Relaxed structures: Sc3AlInN5

One point defect at a time was put into Sc3AlInN5: N vacancy (site 3 of 5); Sc vacancy (site 3 of 3). The perfect cell has 30 atoms. Its lattice was held, and the atoms relaxed.

Sc3AlInN5 (Cm), relaxed in PBE (VASP):
{"group": "Cm", "cell": {"a": 10.0, "b": 4.515, "c": 7.034, "beta": 134.69}, "sites": [["Al", "2a", 0.2992, 0, 0.1999], ["In", "2a", 0.2, 0.5, 0.8007], ["N", "2a", 0.0225, 0, 0.0123], ["N", "2a", 0.0816, 0.5, 0.3802], ["N", "2a", 0.2062, 0, 0.8201], ["N", "2a", 0.3047, 0.5, 0.2112], ["N", "2a", 0.3864, 0, 0.5822], ["Sc", "2a", 0.0023, 0.5, 0.0003], ["Sc", "2a", 0.0961, 0, 0.3945], ["Sc", "2a", 0.4009, 0.5, 0.5987]]}

A neutral N vacancy (site 3 of 5) in Sc3AlInN5 (Cm), 30-atom cell, relaxed in PBE (VASP):
29
Lattice="-4.973 0 -4.9743 5.0264 0 -5.0276 4.9997 -6.7728 -0.0267" pbc="T T T"
N 3.047 -4.517 -8.988
N 1.151 -2.241 -8.13
Sc 0.972 0 -8.038
N 4.049 -2.243 -7.158
N -0.928 0 -7.116
Sc 4.011 -4.509 -7.014
Sc -0.989 -2.263 -6.988
In 7.035 -4.532 -6.079
In 2.036 -2.24 -6.052
N 2.056 -4.475 -5.935
N 2.057 0 -5.944
In -2.817 0 -5.73
Sc 0.029 -4.506 -5.007
N 4.834 -4.539 -4.963
Sc 5.029 -2.267 -5.033
Sc 0.105 0 -5.035
N 4.837 0 -4.972
N -0.166 -2.234 -4.936
Al 3.013 -4.299 -4.036
Al -1.987 -2.474 -4.009
N 3.021 -2.256 -3.987
Al 3.015 0 -3.965
N 1.125 -4.532 -3.129
N 1.093 0 -3.058
Sc 6.006 -4.549 -3.049
Sc 1.006 -2.223 -3.023
N 4.022 -4.53 -2.157
Sc -0.929 0 -1.927
N 2.03 -2.298 -0.934

A neutral Sc vacancy (site 3 of 3) in Sc3AlInN5 (Cm), 30-atom cell, spin-polarized, relaxed in PBE (VASP):
29
Lattice="-4.973 0 -4.9743 5.0264 0 -5.0276 4.9997 -6.7728 -0.0267" pbc="T T T"
N 3.038 -4.484 -8.966
N 1.09 -2.242 -8.065
Sc 1.029 0 -7.925
N -1.01 0 -7.261
N 4.076 -2.249 -7.141
Sc 4.028 -4.543 -6.978
Sc -0.972 -2.23 -6.951
In 6.981 -4.561 -6.012
In 1.981 -2.211 -5.985
N 2.091 -4.518 -5.879
In -2.846 0 -5.932
N 2.231 0 -5.927
Sc 0.004 -4.564 -5.009
N 4.863 -4.352 -4.967
Sc 5.004 -2.209 -5.036
N 4.891 0 -4.982
N -0.137 -2.421 -4.941
Al 3.068 -4.529 -4.014
N 3.011 -2.288 -3.965
Al -1.932 -2.243 -3.988
Al 2.956 0 -4.034
N -2.077 0 -3.879
N 1.063 -4.531 -3.064
Sc 5.998 -4.537 -3.139
Sc 0.998 -2.236 -3.112
N 1.165 0 -3.021
N 4.049 -4.524 -2.14
Sc -0.914 0 -2.13
N 2.064 -2.255 -0.878
